Relaxed structures: CsMgN3O6

In CsMgN3O6, every Cs atom was replaced by Li, K or Rb. Each began in the structure of CsMgN3O6, and the atoms and the lattice relaxed within its symmetry.

CsMgN3O6 (R3), relaxed in LDA (SIESTA):
{"group": "R3", "cell": {"a": 7.316, "c": 8.809}, "sites": [["Cs", "3a", 0, 0, 0.0056], ["Mg", "3a", 0, 0, 0.4645], ["N", "9b", 0.1881, 0.7935, 0.3047], ["O", "9b", 0.0085, 0.7838, 0.2979], ["O", "9b", 0.0948, 0.3987, 0.4117]]}

LiMgN3O6 (R3m), relaxed in PBEsol (our DFT code):
{"group": "R3m", "cell": {"a": 8.027, "c": 6.657}, "sites": [["Li", "3a", 0, 0, 0.9747], ["Mg", "3a", 0, 0, 0.4464], ["N", "9b", 0.2004, 0.4008, 0.3032], ["O", "9b", 0.1042, 0.5521, 0.9063], ["O", "9b", 0.2102, 0.4203, 0.4879]]}

LiMgN3O6 (R3m), relaxed in LDA (SIESTA):
{"group": "R3m", "cell": {"a": 7.858, "c": 6.47}, "sites": [["Li", "3a", 0, 0, 0.9849], ["Mg", "3a", 0, 0, 0.4476], ["N", "9b", 0.2007, 0.4015, 0.3013], ["O", "9b", 0.1077, 0.5539, 0.8979], ["O", "9b", 0.2082, 0.4163, 0.4944]]}

KMgN3O6 (R3), relaxed in PBEsol (our DFT code):
{"group": "R3", "cell": {"a": 7.291, "c": 8.67}, "sites": [["K", "3a", 0, 0, 0.0018], ["Mg", "3a", 0, 0, 0.4635], ["N", "9b", 0.179, 0.7868, 0.307], ["O", "9b", 0.0019, 0.7767, 0.2905], ["O", "9b", 0.1047, 0.3897, 0.4183]]}

KMgN3O6 (R3), relaxed in LDA (SIESTA):
{"group": "R3", "cell": {"a": 7.081, "c": 8.456}, "sites": [["K", "3a", 0, 0, 0.0034], ["Mg", "3a", 0, 0, 0.4636], ["N", "9b", 0.1742, 0.7809, 0.3064], ["O", "9b", 0.1039, 0.3846, 0.4228], ["O", "9b", 0.113, 0.6766, 0.9528]]}

RbMgN3O6 (R3), relaxed in PBEsol (our DFT code):
{"group": "R3", "cell": {"a": 7.374, "c": 8.826}, "sites": [["Mg", "3a", 0, 0, 0.4635], ["N", "9b", 0.1864, 0.7931, 0.3061], ["O", "9b", 0.0101, 0.7825, 0.2964], ["O", "9b", 0.0983, 0.3962, 0.4124], ["Rb", "3a", 0, 0, 0.0048]]}

RbMgN3O6 (R3), held on the lattice of CsMgN3O6, relaxed in r2SCAN (our DFT code):
{"group": "R3", "cell": {"a": 7.572, "c": 9.023}, "sites": [["Mg", "3a", 0, 0, 0.4607], ["N", "9b", 0.1957, 0.8013, 0.3056], ["O", "9b", 0.0247, 0.7941, 0.3033], ["O", "9b", 0.0949, 0.4064, 0.4065], ["Rb", "3a", 0, 0, 0.006]]}

RbMgN3O6 (R3), held on the lattice of CsMgN3O6, relaxed in PBEsol (our DFT code):
{"group": "R3", "cell": {"a": 7.542, "c": 9.008}, "sites": [["Mg", "3a", 0, 0, 0.4632], ["N", "9b", 0.1947, 0.8004, 0.3058], ["O", "9b", 0.0227, 0.7924, 0.3016], ["O", "9b", 0.0946, 0.4044, 0.4076], ["Rb", "3a", 0, 0, 0.0048]]}

RbMgN3O6 (R3), held on the lattice of CsMgN3O6, relaxed in LDA (SIESTA):
{"group": "R3", "cell": {"a": 7.315, "c": 8.809}, "sites": [["Mg", "3a", 0, 0, 0.4642], ["N", "9b", 0.1842, 0.7911, 0.3057], ["O", "9b", 0.0043, 0.7802, 0.2946], ["O", "9b", 0.0969, 0.3927, 0.4144], ["Rb", "3a", 0, 0, 0.0046]]}
